Relaxed structures: Pt5Ni

Films of Pt5Ni with (010) faces were cut to different thicknesses. Each has the bulk's composition, and bare surfaces. The in-plane lattice was held at the bulk's, and all atoms relaxed.

Pt5Ni (Cmmm), spin-polarized, relaxed in PBEsol:
{"group": "Cmmm", "cell": {"a": 3.855, "b": 11.572, "c": 3.86}, "sites": [["Ni", "2a", 0, 0, 0], ["Pt", "2c", 0, 0.5, 0.5], ["Pt", "4i", 0, 0.3388, 0], ["Pt", "4j", 0, 0.1643, 0.5]]}

The (010) surface of Pt5Ni (Cmmm), 5.8 Å film, spin-polarized, relaxed in PBEsol:
6
Lattice="3.8598 0 0 0 3.8555 0 0 0 16.8028" pbc="T T F"
Pt 0 0 6.58
Pt 1.93 1.928 6.579
Pt 1.93 0 8.401
Ni 0 1.928 8.401
Pt 0 0 10.223
Pt 1.93 1.928 10.224

The (010) surface of Pt5Ni (Cmmm), 5.8 Å film, spin-polarized, relaxed in r2SCAN:
6
Lattice="3.8929 0 0 0 3.8762 0 0 0 16.8028" pbc="T T F"
Pt 0 0 6.572
Pt 1.946 1.938 6.569
Pt 1.946 0 8.401
Ni 0 1.938 8.401
Pt 0 0 10.231
Pt 1.946 1.938 10.234

The (010) surface of Pt5Ni (Cmmm), 11.6 Å film, spin-polarized, relaxed in PBEsol:
12
Lattice="3.8598 0 0 0 3.8555 0 0 0 22.589" pbc="T T F"
Pt 0 0 6.577
Pt 1.93 1.928 6.564
Pt 1.93 0 8.401
Ni 0 1.928 8.387
Pt 0 0 10.262
Pt 1.93 1.928 10.299
Pt 1.93 0 12.29
Pt 0 1.928 12.327
Ni 0 0 14.202
Pt 1.93 1.928 14.188
Pt 1.93 0 16.025
Pt 0 1.928 16.012

The (010) surface of Pt5Ni (Cmmm), 11.6 Å film, spin-polarized, relaxed in r2SCAN (doubtful):
12
Lattice="3.8929 0 0 0 3.8762 0 0 0 22.589" pbc="T T F"
Pt 0 0 6.549
Pt 1.946 1.938 6.538
Pt 1.946 0 8.382
Ni 0 1.938 8.367
Pt 0 0 10.247
Pt 1.946 1.938 10.291
Pt 1.946 0 12.298
Pt 0 1.938 12.342
Ni 0 0 14.222
Pt 1.946 1.938 14.207
Pt 0 1.938 16.04
Pt 1.946 0 16.051

The (010) surface of Pt5Ni (Cmmm), 17.4 Å film, spin-polarized, relaxed in PBEsol:
18
Lattice="3.8598 0 0 0 3.8555 0 0 0 28.3752" pbc="T T F"
Pt 0 0 6.582
Pt 1.93 1.928 6.575
Pt 1.93 0 8.408
Ni 0 1.928 8.391
Pt 0 0 10.27
Pt 1.93 1.928 10.294
Pt 1.93 0 12.279
Pt 0 1.928 12.329
Ni 0 0 14.188
Pt 1.93 1.928 14.188
Pt 0 1.928 16.046
Pt 1.93 0 16.096
Pt 0 0 18.105
Pt 1.93 1.928 18.081
Pt 1.93 0 19.968
Ni 0 1.928 19.984
Pt 0 0 21.793
Pt 1.93 1.928 21.8

The (010) surface of Pt5Ni (Cmmm), 17.4 Å film, spin-polarized, relaxed in r2SCAN (doubtful):
18
Lattice="3.8929 0 0 0 3.8762 0 0 0 28.3752" pbc="T T F"
Pt 0 0 6.524
Pt 1.946 1.938 6.515
Ni 0 1.938 8.336
Pt 1.946 0 8.363
Pt 0 0 10.229
Pt 1.946 1.938 10.258
Pt 1.946 0 12.247
Pt 0 1.938 12.334
Ni 0 0 14.188
Pt 1.946 1.938 14.188
Pt 0 1.938 16.042
Pt 1.946 0 16.128
Pt 0 0 18.146
Pt 1.946 1.938 18.117
Pt 1.946 0 20.012
Ni 0 1.938 20.039
Pt 0 0 21.851
Pt 1.946 1.938 21.86
